Relaxed structures: ScAuCdAl

In ScAuCdAl, every Au atom was replaced by Cu, Ag or Pt. Each began in the structure of ScAuCdAl, and the atoms and the lattice relaxed within its symmetry.

ScCuCdAl (F-43m), held on the lattice of ScAuCdAl, relaxed in PBEsol (VASP):
{"group": "F-43m", "cell": {"a": 6.638}, "sites": [["Al", "4d", 0.25, 0.25, 0.75], ["Cd", "4b", 0, 0, 0.5], ["Cu", "4c", 0.25, 0.25, 0.25], ["Sc", "4a", 0, 0, 0]]}
